Relaxed structures: InGa2N3

Biaxial strain was applied to InGa2N3 in the (0001) plane. Positive strain is tensile. The atoms and the rest of the lattice relaxed, so that the only stress is the imposed one.

InGa2N3 (R3), -2.4% biaxial strain in the (0001) plane, relaxed in PBE (VASP):
{"group": "R3", "cell": {"a": 5.648, "c": 16.526}, "sites": [["Ga", "3a", 0, 0, 0.0012], ["Ga", "9b", 0.0066, 0.6728, 0.8322], ["In", "3a", 0, 0, 0.3352], ["In", "3a", 0, 0, 0.6615], ["N", "3a", 0, 0, 0.2046], ["N", "3a", 0, 0, 0.5309], ["N", "3a", 0, 0, 0.8773], ["N", "9b", 0.0249, 0.6729, 0.7142]]}

InGa2N3 (R3), -1.2% biaxial strain in the (0001) plane, relaxed in PBE (VASP):
{"group": "R3", "cell": {"a": 5.717, "c": 16.418}, "sites": [["Ga", "3a", 0, 0, 0.0012], ["Ga", "9b", 0.007, 0.6723, 0.8326], ["In", "3a", 0, 0, 0.3362], ["In", "3a", 0, 0, 0.6627], ["N", "3a", 0, 0, 0.2044], ["N", "3a", 0, 0, 0.5307], ["N", "3a", 0, 0, 0.8765], ["N", "9b", 0.0252, 0.6725, 0.7135]]}

InGa2N3 (R3), +1.2% biaxial strain in the (0001) plane, relaxed in PBE (VASP):
{"group": "R3", "cell": {"a": 5.856, "c": 16.203}, "sites": [["Ga", "3a", 0, 0, 0.0013], ["Ga", "9b", 0.0079, 0.6717, 0.8333], ["In", "3a", 0, 0, 0.3383], ["In", "3a", 0, 0, 0.6647], ["N", "3a", 0, 0, 0.2041], ["N", "3a", 0, 0, 0.53], ["N", "3a", 0, 0, 0.8752], ["N", "9b", 0.0258, 0.6719, 0.7122]]}

InGa2N3 (R3), +2.4% biaxial strain in the (0001) plane, relaxed in PBE (VASP):
{"group": "R3", "cell": {"a": 5.925, "c": 16.095}, "sites": [["Ga", "3a", 0, 0, 0.0014], ["Ga", "9b", 0.0085, 0.6717, 0.8336], ["In", "3a", 0, 0, 0.3394], ["In", "3a", 0, 0, 0.6656], ["N", "3a", 0, 0, 0.204], ["N", "3a", 0, 0, 0.5296], ["N", "3a", 0, 0, 0.8746], ["N", "9b", 0.026, 0.6718, 0.7115]]}

InGa2N3 (R3), +2.4% biaxial strain in the (0001) plane, other dimensions held, relaxed in PBE (VASP):
{"group": "R3", "cell": {"a": 5.925, "c": 16.314}, "sites": [["Ga", "3a", 0, 0, 0.0016], ["Ga", "9b", 0.0079, 0.6713, 0.8332], ["In", "3a", 0, 0, 0.3383], ["In", "3a", 0, 0, 0.6653], ["N", "3a", 0, 0, 0.204], ["N", "3a", 0, 0, 0.5304], ["N", "3a", 0, 0, 0.8751], ["N", "9b", 0.0254, 0.6714, 0.712]]}
